Relaxed structures: Y3MnAl3Si2

In Y3MnAl3Si2, one Y atom in 9 was replaced by Sc, Zr or Er. All runs used one cell of 27 atoms, in which the atoms and the lattice relaxed.

Y3MnAl3Si2 (started in P-62m), spin-polarized, not the ground state, relaxed in HSE06 (doubtful):
{"group": "P31m", "cell": {"a": 6.913, "c": 4.255}, "sites": [["Al", "3c", 0, 0.7579, 0.4998], ["Mn", "1a", 0, 0, 0], ["Si", "2b", "1/3", "2/3", 0.5001], ["Y", "3c", 0, 0.4186, 0.0001]]}

Y3MnAl3Si2 (started in P-62m), spin-polarized, not the ground state, relaxed in HISS (doubtful):
{"group": "P31m", "cell": {"a": 6.933, "c": 4.254}, "sites": [["Al", "3c", 0, 0.2453, 0.5002], ["Mn", "1a", 0, 0, 0.0001], ["Si", "2b", "1/3", "2/3", 0.4999], ["Y", "3c", 0, 0.5811, 0.9999]]}

Sc substituting for Y in Y3MnAl3Si2 (P-62m), 1 in 9, spin-polarized, not the ground state, relaxed in PBEsol:
27
Lattice="3.4028 -5.8721 -4.1558 -6.8058 0 -4.156 3.4028 5.8721 -4.1558" pbc="T T T"
Al 0.812 -1.372 -10.404
Al -1.595 0 -10.392
Al 0.812 1.372 -10.404
Y -1.417 -2.447 -8.301
Mn -0.009 0 -8.31
Y 2.82 0 -8.302
Y -1.417 2.447 -8.301
Si -0.004 -3.952 -6.26
Si -0.004 3.952 -6.26
Si 3.405 -1.967 -6.236
Si -3.413 -1.927 -6.208
Al 0.794 -1.393 -6.244
Al -1.619 0 -6.205
Al 0.794 1.393 -6.244
Si -3.413 1.927 -6.208
Si 3.405 1.967 -6.236
Y 1.991 -3.439 -4.157
Y -1.416 -2.424 -4.166
Sc -4.019 0 -4.155
Mn 0.032 0 -4.162
Y 2.822 0 -4.168
Y -1.416 2.424 -4.166
Y 1.991 3.439 -4.157
Mn -6.779 0 -4.149
Al 0.816 -1.367 -2.052
Al -1.6 0 -2.104
Al 0.816 1.367 -2.052

Sc substituting for Y in Y3MnAl3Si2 (P-62m), 1 in 9, spin-polarized, not the ground state, relaxed in HSE06 (doubtful):
27
Lattice="3.4467 -5.9449 -4.2372 -6.8935 0 -4.2372 3.4467 5.9449 -4.2372" pbc="T T T"
Al 0.843 -1.433 -10.597
Al -1.66 0 -10.599
Al 0.843 1.433 -10.597
Y -1.45 -2.508 -8.463
Mn -0.01 0 -8.477
Y 2.878 0 -8.458
Y -1.45 2.508 -8.463
Si -0.008 -4.001 -6.378
Si 3.448 -1.991 -6.357
Al 0.823 -1.448 -6.363
Al 0.823 1.448 -6.363
Si 3.448 1.991 -6.357
Si -0.008 4.001 -6.378
Si -3.458 -1.95 -6.332
Al -1.685 0 -6.336
Si -3.458 1.95 -6.332
Y 2.889 0 -4.254
Y 1.999 -3.459 -4.238
Y -1.452 -2.479 -4.247
Mn -6.843 0 -4.234
Sc -3.989 0 -4.236
Mn 0.014 0 -4.237
Y -1.452 2.479 -4.247
Y 1.999 3.459 -4.238
Al 0.849 -1.426 -2.109
Al -1.673 0 -2.134
Al 0.849 1.426 -2.109

Sc substituting for Y in Y3MnAl3Si2 (P-62m), 1 in 9, spin-polarized, not the ground state, relaxed in HISS (doubtful):
27
Lattice="3.4593 -5.9654 -4.2357 -6.9183 0 -4.2354 3.4593 5.9654 -4.2357" pbc="T T T"
Al 0.855 -1.458 -10.588
Al -1.688 0 -10.598
Al 0.855 1.458 -10.588
Y -1.459 -2.521 -8.459
Mn -0.014 0 -8.472
Y 2.888 0 -8.454
Y -1.459 2.521 -8.459
Si -0.008 -4.015 -6.375
Si 3.46 -1.999 -6.355
Al 0.837 -1.476 -6.359
Al 0.837 1.476 -6.359
Si 3.46 1.999 -6.355
Si -0.008 4.015 -6.375
Si -3.472 -1.959 -6.329
Al -1.717 0 -6.332
Si -3.472 1.959 -6.329
Y 2.904 0 -4.251
Y 2.006 -3.471 -4.235
Y -1.459 -2.49 -4.246
Mn -6.859 0 -4.233
Sc -3.988 0 -4.237
Mn 0.015 0 -4.237
Y -1.459 2.49 -4.246
Y 2.006 3.471 -4.235
Al 0.864 -1.452 -2.114
Al -1.703 0 -2.132
Al 0.864 1.452 -2.114
